Relaxed structures: Sc4AsS4

In Sc4AsS4, every As atom was replaced by P or Sb. Each began in the structure of Sc4AsS4, and the atoms and the lattice relaxed within its symmetry.

Sc4AsS4 (I4/m), relaxed in optB86b-vdW (VASP):
{"group": "I4/m", "cell": {"a": 8.291, "c": 5.196}, "sites": [["As", "2a", 0, 0, 0], ["S", "8h", 0.1011, 0.3059, 0.5], ["Sc", "8h", 0.1019, 0.2971, 0]]}

Sc4AsS4 (I4/m), relaxed in SCAN (VASP):
{"group": "I4/m", "cell": {"a": 8.349, "c": 5.219}, "sites": [["As", "2a", 0, 0, 0], ["S", "8h", 0.1022, 0.3094, 0.5], ["Sc", "8h", 0.1019, 0.2944, 0]]}

Sc4AsS4 (I4/m), relaxed in TM (VASP):
{"group": "I4/m", "cell": {"a": 8.292, "c": 5.207}, "sites": [["As", "2a", 0, 0, 0], ["S", "8h", 0.1006, 0.3055, 0.5], ["Sc", "8h", 0.1019, 0.297, 0]]}

Sc4AsS4 (I4/m), relaxed in HISS+SOC (our DFT code):
{"group": "I4/m", "cell": {"a": 8.324, "c": 5.204}, "sites": [["As", "2a", 0, 0, 0], ["S", "8h", 0.1024, 0.3112, 0.5], ["Sc", "8h", 0.1028, 0.2939, 0]]}

Sc4PS4 (I4/m), relaxed in SCAN (VASP):
{"group": "I4/m", "cell": {"a": 8.262, "c": 5.225}, "sites": [["P", "2a", 0, 0, 0], ["S", "8h", 0.1007, 0.3065, 0.5], ["Sc", "8h", 0.0987, 0.2901, 0]]}

Sc4PS4 (I4/m), relaxed in TM (VASP):
{"group": "I4/m", "cell": {"a": 8.215, "c": 5.215}, "sites": [["P", "2a", 0, 0, 0], ["S", "8h", 0.099, 0.3032, 0.5], ["Sc", "8h", 0.0991, 0.2916, 0]]}

Sc4PS4 (I4/m), relaxed in HSE06 (our DFT code):
{"group": "I4/m", "cell": {"a": 8.244, "c": 5.215}, "sites": [["P", "2a", 0, 0, 0], ["S", "8h", 0.1005, 0.3073, 0.5], ["Sc", "8h", 0.0996, 0.2896, 0]]}

Sc4SbS4 (I4/m), relaxed in PBEsol (our DFT code):
{"group": "I4/m", "cell": {"a": 8.464, "c": 5.131}, "sites": [["S", "8h", 0.1065, 0.3141, 0.5], ["Sb", "2a", 0, 0, 0], ["Sc", "8h", 0.1097, 0.31, 0]]}

Sc4SbS4 (I4/m), relaxed in optB86b-vdW (VASP):
{"group": "I4/m", "cell": {"a": 8.522, "c": 5.172}, "sites": [["S", "8h", 0.1063, 0.314, 0.5], ["Sb", "2a", 0, 0, 0], ["Sc", "8h", 0.1093, 0.3092, 0]]}

Sc4SbS4 (I4/m), relaxed in SCAN (VASP):
{"group": "I4/m", "cell": {"a": 8.578, "c": 5.193}, "sites": [["S", "8h", 0.1071, 0.3177, 0.5], ["Sb", "2a", 0, 0, 0], ["Sc", "8h", 0.1102, 0.3067, 0]]}

Sc4SbS4 (I4/m), relaxed in TM (VASP):
{"group": "I4/m", "cell": {"a": 8.521, "c": 5.186}, "sites": [["S", "8h", 0.1057, 0.313, 0.5], ["Sb", "2a", 0, 0, 0], ["Sc", "8h", 0.1085, 0.3087, 0]]}

Sc4SbS4 (I4/m), relaxed in HSE06 (our DFT code):
{"group": "I4/m", "cell": {"a": 8.562, "c": 5.184}, "sites": [["S", "8h", 0.1074, 0.3187, 0.5], ["Sb", "2a", 0, 0, 0], ["Sc", "8h", 0.1105, 0.3071, 0]]}

Sc4SbS4 (I4/m), relaxed in HISS+SOC (our DFT code):
{"group": "I4/m", "cell": {"a": 8.561, "c": 5.179}, "sites": [["S", "8h", 0.1078, 0.3204, 0.5], ["Sb", "2a", 0, 0, 0], ["Sc", "8h", 0.1113, 0.3063, 0]]}

Sc4SbS4 (I4/m), held on the lattice of Sc4AsS4, relaxed in r2SCAN (our DFT code):
{"group": "I4/m", "cell": {"a": 8.353, "c": 5.219}, "sites": [["S", "8h", 0.1052, 0.3108, 0.5], ["Sb", "2a", 0, 0, 0], ["Sc", "8h", 0.1087, 0.3093, 0]]}

Sc4SbS4 (I4/m), held on the lattice of Sc4AsS4, relaxed in PBEsol (our DFT code):
{"group": "I4/m", "cell": {"a": 8.231, "c": 5.158}, "sites": [["S", "8h", 0.1044, 0.3054, 0.5], ["Sb", "2a", 0, 0, 0], ["Sc", "8h", 0.1072, 0.3122, 0]]}

Sc4SbS4 (I4/m), held on the lattice of Sc4AsS4, relaxed in SCAN (VASP):
{"group": "I4/m", "cell": {"a": 8.349, "c": 5.219}, "sites": [["S", "8h", 0.1051, 0.3101, 0.5], ["Sb", "2a", 0, 0, 0], ["Sc", "8h", 0.1084, 0.3087, 0]]}

Sc4SbS4 (I4/m), held on the lattice of Sc4AsS4, relaxed in TM (VASP):
{"group": "I4/m", "cell": {"a": 8.292, "c": 5.207}, "sites": [["S", "8h", 0.1039, 0.3046, 0.5], ["Sb", "2a", 0, 0, 0], ["Sc", "8h", 0.1061, 0.3117, 0]]}

Sc4SbS4 (I4/m), held on the lattice of Sc4AsS4, relaxed in HSE06 (our DFT code):
{"group": "I4/m", "cell": {"a": 8.325, "c": 5.209}, "sites": [["S", "8h", 0.105, 0.3108, 0.5], ["Sb", "2a", 0, 0, 0], ["Sc", "8h", 0.1088, 0.3094, 0]]}
